Crystal record: Ta3VPt4 (I4/mmm)

This crystal was derived from VPt (P4/mmm) by replacing 75% of the V by Ta in an ordered pattern.

Method
The DFT code relaxed the cell in r2SCAN, with the DFT code's soft PAW datasets, plane waves to 500 eV, Gaussian smearing of 0.1 eV. A copy was also relaxed with the hybrid HSE06, PBEsol and the machine-learned potential PET-OMAD-S.

Computing times, on virtual CPUs of a shared Intel Xeon server
Method | k-points | One run
r2SCAN | 9×9×9 | 2.1 min on 1 CPU
PBEsol | 9×9×9 | 78 s on 1 CPU
r2SCAN+SOC | 9×9×9 | 2.7 min on 2 CPUs
HSE06 | 7×7×7 | 69 s on 8 CPUs
HISS | 7×7×7 | 69 s on 8 CPUs
PET-OMAD-S | n/a | under 1 s on 1 CPU
One run is the wall time to compute the 8-atom cell from scratch, at fixed geometry with those k-points, plus any analysis of its bands, orbitals and charges, which differs between methods.

HSE06 tends to make a metal's bands too wide and its moments too large, so a GGA is often nearer to measurement. The density of states is a broadened average over interpolated bands, and can be 20% or more from the value at the Fermi level itself.

Structure
Tetragonal, I4/mmm (No. 139), with a = 5.545 Å, c = 8.134 Å
Ta 2a (0, 0, 0), 4c (0, 1/2, 0)
V 2b (0, 0, 1/2)
Pt 8f (1/4, 1/4, 1/4)

Properties
Property | r2SCAN | HSE06 | PBEsol | PET-OMAD-S
Formation energy (eV/atom) | −0.663 | −0.755 | −0.637 | −0.634
Volume per atom (Å³) | 15.63 | 15.52 | 15.39 | 15.33
Bulk modulus (GPa) | n/a | 270 | 270 | 264
Density of states within 0.4 eV of E_F (states/eV per atom) | 0.61 | 0.40 | 0.66 | n/a
Shear modulus (GPa) | n/a | 148 | 137 | 139
Debye temperature from elasticity (K) | n/a | 376 | 362 | 365

It has no band gap in r2SCAN, and the states at the Fermi level are mainly Ta d, V d and Pt d. It has none in HSE06 or HISS either.

Stability
At 0 K, r2SCAN finds no imaginary vibration at the zone centre. Its r2SCAN energy of mixing from VPt and TaPt in the P4/mmm structure is +6 meV/atom.